Relaxed structures: Ta2VN3

In Ta2VN3, every V atom was replaced by Cr, Nb or W. Each began in the structure of Ta2VN3, and the atoms and the lattice relaxed within its symmetry.

Ta2VN3 (P-62m), relaxed in PBE (CP2K):
{"group": "P-62m", "cell": {"a": 5.113, "c": 2.874}, "sites": [["N", "3f", 0, 0.3793, 0], ["Ta", "2d", "1/3", "2/3", 0.5], ["V", "1a", 0, 0, 0]]}

Ta2CrN3 (P-62m), spin-polarized, relaxed in PBE (CP2K):
{"group": "P-62m", "cell": {"a": 5.094, "c": 2.885}, "sites": [["Cr", "1a", 0, 0, 0], ["N", "3f", 0, 0.3782, 0], ["Ta", "2d", "1/3", "2/3", 0.5]]}

Ta2NbN3 (P-62m), relaxed in PBEsol (VASP):
{"group": "P-62m", "cell": {"a": 5.184, "c": 2.895}, "sites": [["N", "3f", 0, 0.3947, 0], ["Nb", "1a", 0, 0, 0], ["Ta", "2d", "1/3", "2/3", 0.5]]}

Ta2NbN3 (P-62m), relaxed in PBE (CP2K):
{"group": "P-62m", "cell": {"a": 5.215, "c": 2.904}, "sites": [["N", "3f", 0, 0.3968, 0], ["Nb", "1a", 0, 0, 0], ["Ta", "2d", "1/3", "2/3", 0.5]]}

Ta2WN3 (P-62m), relaxed in PBEsol (VASP):
{"group": "P-62m", "cell": {"a": 5.16, "c": 2.886}, "sites": [["N", "3f", 0, 0.3872, 0], ["Ta", "2d", "1/3", "2/3", 0.5], ["W", "1a", 0, 0, 0]]}

Ta2WN3 (P-62m), relaxed in PBE (CP2K):
{"group": "P-62m", "cell": {"a": 5.181, "c": 2.896}, "sites": [["N", "3f", 0, 0.387, 0], ["Ta", "2d", "1/3", "2/3", 0.5], ["W", "1a", 0, 0, 0]]}
